Relaxed structures: In3GaSb4

In In3GaSb4, every Sb atom was replaced by P or As. Each began in the structure of In3GaSb4, and the atoms and the lattice relaxed within its symmetry.

In3GaAs4 (P-43m), held on the lattice of In3GaSb4, relaxed in PBE (VASP):
{"group": "P-43m", "cell": {"a": 6.533}, "sites": [["As", "4e", 0.2417, 0.2417, 0.7583], ["Ga", "1a", 0, 0, 0], ["In", "3c", 0, 0.5, 0.5]]}
